YNiAl4Sn2 (R-3m)

This crystal was derived from YNiAl4Ge2 (R-3m) by replacing Ge by Sn.

r2SCAN: meta-GGA DFT (our DFT code), gave the structure
PBEsol: plane-wave DFT (our DFT code), relaxed for itself
PET-OMat-S: machine-learned potential, relaxed for itself

Computing times, on virtual CPUs of a shared AMD EPYC server
Method | k-points | One run
r2SCAN (our DFT code) | 10×10×10 | 81 s on 1 CPU
r2SCAN (VASP) | 10×10×10 | not given
PBEsol (our DFT code) | 10×10×10 | 54 s on 1 CPU
mBEEF (VASP) | 10×10×10 | not given
r2SCAN+rVV10 (our DFT code) | 10×10×10 | 46 s on 1 CPU
HSE06 (our DFT code) | 8×8×8 | 49 s on 8 CPUs
PET-OMat-S | n/a | under 1 s on 1 CPU
One run is the wall time to compute the 8-atom cell from scratch, at fixed geometry with those k-points, plus any analysis of its bands, orbitals and charges, which differs between methods.

The properties listed below are for a state with no moment on Ni. The density of states is a broadened average over interpolated bands, and can be 20% or more from the value at the Fermi level itself.

data_YNiAl4Sn2
_symmetry_space_group_name_H-M 'R-3m'
_symmetry_Int_Tables_number 166
_cell_length_a 4.223
_cell_length_b 4.223
_cell_length_c 32.604
_cell_angle_alpha 90
_cell_angle_beta 90
_cell_angle_gamma 120
loop_
_atom_site_label
_atom_site_fract_x
_atom_site_fract_y
_atom_site_fract_z
Al1 0 0 0.1857
Al2 0 0 0.4284
Ni1 0 0 0.5
Sn1 0 0 0.2753
Y1 0 0 0

Formation energy (eV/atom): r2SCAN gives −0.389, PBEsol gives −0.361, PET-OMat-S gives −0.334
Volume per atom (Å³): r2SCAN gives 20.98, PBEsol gives 20.64, PET-OMat-S gives 21.32
Bulk modulus (GPa): PBEsol gives 80, PET-OMat-S gives 72
Density of states at E_F (states/eV per atom): r2SCAN gives 0.20, PBEsol gives 0.22
Shear modulus (GPa): PBEsol gives 42, PET-OMat-S gives 38
Debye temperature from elasticity (K): PBEsol gives 352, PET-OMat-S gives 335
Highest phonon at Γ (cm⁻¹): PBEsol gives 348, PET-OMat-S gives 334

It has no band gap in r2SCAN. It has none in HSE06 either.

At 0 K, PBEsol finds no imaginary vibration at the zone centre.